Relaxed structures: MoO3

Biaxial strain was applied to MoO3 in the (001) plane. Positive strain is tensile. The atoms and the rest of the lattice relaxed, so that the only stress is the imposed one.

MoO3 (P21/c), -0.5% biaxial strain in the (001) plane, relaxed in PBEsol:
{"group": "P2_1/c", "cell": {"a": 7.219, "b": 7.612, "c": 10.654, "beta": 132.41}, "sites": [["Mo", "4e", 0.0373, 0.536, 0.7884], ["Mo", "4e", 0.4613, 0.0378, 0.2126], ["O", "4e", 0.0201, 0.2379, 0.2336], ["O", "4e", 0.2199, 0.5358, 0.2211], ["O", "4e", 0.2216, 0.5359, 0.7202], ["O", "4e", 0.2784, 0.0259, 0.9953], ["O", "4e", 0.2876, 0.511, 0.0045], ["O", "4e", 0.4592, 0.2379, 0.7476]]}

MoO3 (P21/c), +0.5% biaxial strain in the (001) plane, relaxed in PBEsol:
{"group": "P2_1/c", "cell": {"a": 7.291, "b": 7.688, "c": 10.697, "beta": 132.8}, "sites": [["Mo", "4e", 0.0344, 0.5363, 0.7868], ["Mo", "4e", 0.4617, 0.038, 0.2142], ["O", "4e", 0.0117, 0.2388, 0.2357], ["O", "4e", 0.2246, 0.5251, 0.2251], ["O", "4e", 0.2248, 0.5252, 0.7243], ["O", "4e", 0.2736, 0.0245, 0.9958], ["O", "4e", 0.282, 0.5108, 0.0041], ["O", "4e", 0.4714, 0.2388, 0.7488]]}

MoO3 (P21/c), +1% biaxial strain in the (001) plane, other dimensions held, relaxed in PBEsol:
{"group": "P2_1/c", "cell": {"a": 7.328, "b": 7.726, "c": 10.733, "beta": 132.9}, "sites": [["Mo", "4e", 0.038, 0.5378, 0.7852], ["Mo", "4e", 0.4682, 0.0386, 0.2153], ["O", "4e", 0.0138, 0.2394, 0.2402], ["O", "4e", 0.2324, 0.5231, 0.2337], ["O", "4e", 0.2347, 0.5231, 0.7333], ["O", "4e", 0.2652, 0.0205, 0.9961], ["O", "4e", 0.2728, 0.5144, 0.0039], ["O", "4e", 0.4721, 0.2393, 0.7461]]}
